Relaxed structures: ZrTiVN3

One point defect at a time was put into ZrTiVN3: N vacancy (next to 3 V and 3 Zr); N vacancy (next to 3 Ti and 3 V); Zr-on-V antisite. The perfect cell has 24 atoms. Its lattice was held, and the atoms relaxed.

ZrTiVN3 (P3m1), relaxed in PBE (Quantum ESPRESSO):
{"group": "P3m1", "cell": {"a": 3.072, "c": 7.44}, "sites": [["N", "1a", 0, 0, 0.484], ["N", "1b", "1/3", "2/3", 0.8551], ["N", "1c", "2/3", "1/3", 0.1629], ["Ti", "1b", "1/3", "2/3", 0.3194], ["V", "1a", 0, 0, 0.0073], ["Zr", "1c", "2/3", "1/3", 0.6712]]}

A neutral N vacancy (next to 3 V and 3 Zr) in ZrTiVN3 (P3m1), 24-atom cell, relaxed in PBE (Quantum ESPRESSO):
{"group": "P3m1", "cell": {"a": 6.143, "c": 7.44}, "sites": [["N", "1b", "1/3", "2/3", 0.4829], ["N", "1c", "2/3", "1/3", 0.1633], ["N", "3d", 0.1636, 0.3273, 0.1577], ["N", "3d", 0.3342, 0.1671, 0.4838], ["N", "3d", 0.5009, 0.0018, 0.8547], ["Ti", "1a", 0, 0, 0.3165], ["Ti", "3d", 0.0062, 0.5031, 0.3192], ["V", "1b", "1/3", "2/3", 0.0088], ["V", "3d", 0.3512, 0.1756, 0.0141], ["Zr", "1c", "2/3", "1/3", 0.6709], ["Zr", "3d", 0.1678, 0.3356, 0.6715]]}

A neutral N vacancy (next to 3 Ti and 3 V) in ZrTiVN3 (P3m1), 24-atom cell, spin-polarized, relaxed in PBE (Quantum ESPRESSO):
{"group": "P3m1", "cell": {"a": 6.143, "c": 7.44}, "sites": [["N", "1b", "1/3", "2/3", 0.8544], ["N", "1c", "2/3", "1/3", 0.4816], ["N", "3d", 0.0002, 0.5001, 0.1635], ["N", "3d", 0.166, 0.3319, 0.483], ["N", "3d", 0.3283, 0.1642, 0.8593], ["Ti", "1b", "1/3", "2/3", 0.3177], ["Ti", "3d", 0.3433, 0.1716, 0.3238], ["V", "1c", "2/3", "1/3", 0.0038], ["V", "3d", 0.175, 0.3501, 0.0018], ["Zr", "1a", 0, 0, 0.6735], ["Zr", "3d", 0.5008, 0.0017, 0.6705]]}

A neutral Zr-on-V antisite in ZrTiVN3 (P3m1), 24-atom cell, spin-polarized, relaxed in PBE (Quantum ESPRESSO):
{"group": "P3m1", "cell": {"a": 6.143, "c": 7.44}, "sites": [["N", "1a", 0, 0, 0.4832], ["N", "1b", "1/3", "2/3", 0.163], ["N", "1c", "2/3", "1/3", 0.8547], ["N", "3d", 0.0004, 0.5002, 0.4843], ["N", "3d", 0.1703, 0.3407, 0.8467], ["N", "3d", 0.3433, 0.1716, 0.17], ["Ti", "1c", "2/3", "1/3", 0.3162], ["Ti", "3d", 0.171, 0.3421, 0.3261], ["V", "3d", 0.0015, 0.5007, 0.007], ["Zr", "1a", 0, 0, 0.0104], ["Zr", "1b", "1/3", "2/3", 0.6711], ["Zr", "3d", 0.3359, 0.1679, 0.6664]]}
